Relaxed structures: Fe

A uniaxial stress strained pure Fe along [111]. Positive strain is tensile. The atoms and the rest of the lattice relaxed, so that the only stress is the imposed one.

Fe (Im-3m), spin-polarized, relaxed in PBEsol (VASP):
{"group": "Im-3m", "cell": {"a": 2.785}, "sites": [["Fe", "2a", 0, 0, 0]]}

Fe (Im-3m), -0.8% uniaxial strain along [111], spin-polarized, relaxed in PBEsol (VASP):
{"group": "R-3m", "cell": {"a": 3.946, "c": 2.392}, "sites": [["Fe", "3a", 0, 0, 0]]}

Fe (Im-3m), -0.8% uniaxial strain along [111], spin-polarized, relaxed in LDA (GPAW):
{"group": "R-3m", "cell": {"a": 3.907, "c": 2.369}, "sites": [["Fe", "3a", 0, 0, 0]]}

Fe (Im-3m), -1.6% uniaxial strain along [111], spin-polarized, relaxed in PBEsol (VASP):
{"group": "R-3m", "cell": {"a": 3.954, "c": 2.373}, "sites": [["Fe", "3a", 0, 0, 0]]}

Fe (Im-3m), -1.6% uniaxial strain along [111], spin-polarized, relaxed in LDA (GPAW):
{"group": "R-3m", "cell": {"a": 3.914, "c": 2.35}, "sites": [["Fe", "3a", 0, 0, 0]]}

Fe (Im-3m), -2.4% uniaxial strain along [111], spin-polarized, relaxed in PBEsol (VASP):
{"group": "R-3m", "cell": {"a": 3.963, "c": 2.354}, "sites": [["Fe", "3a", 0, 0, 0]]}

Fe (Im-3m), -2.4% uniaxial strain along [111], spin-polarized, relaxed in LDA (GPAW):
{"group": "R-3m", "cell": {"a": 3.923, "c": 2.33}, "sites": [["Fe", "3a", 0, 0, 0]]}

Fe (Im-3m), -2.4% uniaxial strain along [111], other dimensions held, spin-polarized, relaxed in PBEsol (VASP):
{"group": "R-3m", "cell": {"a": 3.938, "c": 2.354}, "sites": [["Fe", "3a", 0, 0, 0]]}

Fe (Im-3m), -2.4% uniaxial strain along [111], other dimensions held, spin-polarized, relaxed in LDA (GPAW):
{"group": "R-3m", "cell": {"a": 3.899, "c": 2.33}, "sites": [["Fe", "3a", 0, 0, 0]]}
